Computed properties of In6AlGa3P10 (C2)

In6AlGa3P10 was built from In3Ga2P5 (I-4m2; itself made from InP by substitution) by replacing 25% of the Ga by Al in an ordered pattern.

VASP relaxed the cell in HSE06, with PBE PAW potentials (Al, P, Ga_d, In_d), a 450 eV cutoff, Gaussian smearing of 0.02 eV, 25% exact exchange screened at 0.2 1/Å, and energies, forces and stresses corrected to twice the k-points along each axis by r2SCAN's change. That geometry also served for G0W0@PBE (VASP).

Computing times, on virtual CPUs of a shared AMD EPYC server
Method | k-points | One run
HSE06 (VASP) | 2×2×2 | 5.9 min on 16 CPUs
r2SCAN (VASP) | 4×4×4 | 3 min on 6 CPUs
RS-DDH (VASP) | 2×2×2 | 4.9 min on 16 CPUs
G0W0@PBE (VASP) | 2×2×2 | 6.6 min on 16 CPUs
One run is the wall time to compute the 20-atom cell from scratch, at fixed geometry with those k-points, plus any analysis of its bands, orbitals and charges, which differs between methods. One run of RS-DDH (VASP) leaves out the run for its permittivity. Semilocal runs correct the energies, forces and stresses of HSE06 (VASP) for a coarse k-mesh, and a single run's time leaves them out.

The G0W0@PBE gap is rough, as its basis and k-mesh aren't fully converged. The formation energy's elemental references include orthorhombic P. The HSE06 k-mesh is coarse, which can put its gap about 0.1 eV off.

The crystal is monoclinic (C2). Its primitive cell in POSCAR format:
In6AlGa3P10
1.0
4.0349 4.0367 0
4.0351 -4.0369 0
2.0175 2.0183 -14.3827
P Al Ga In
10 1 3 6
Direct
0.5903 0.2503 0.3188
0.0909 0.7497 0.3188
0.0005 0.2503 0.4996
0.4999 0.7497 0.4996
0.4091 0.2501 0.6816
0.9093 0.7499 0.6816
0.8029 0.25 0.8941
0.303 0.75 0.8941
0.197 0.25 0.106
0.697 0.75 0.106
0.2958 0.5 0.4085
0.7956 0 0.4089
0.2045 0 0.591
0.7045 0.5 0.591
0 0 0
0.5 0.5 0
0.3941 0 0.2119
0.8941 0.5 0.2119
0.1059 0.5 0.7882
0.6059 0 0.7882

Property | HSE06 | G0W0@PBE
Band gap (eV) | 1.85 | 1.64
Formation energy (eV/atom) | −0.399 | n/a
Volume per atom (Å³) | 23.43 | n/a

In HSE06 the gap is direct in this ordered cell; the valence edge is mainly P p; the conduction edge is mainly P s, In s and Ga s. LDA in the program GPAW disagrees on the band gap, giving 0.80 eV. Local-orbital PBEsol in the program CP2K disagrees on the band gap, giving 0.85 eV. LMBJ in the program VASP has no result, as it failed a test of convergence. mBJ in the program VASP has no result, as it failed a test of convergence.

At 0 K, the machine-learned potential SevenNet-0 finds no imaginary vibration in a supercell of 80 atoms.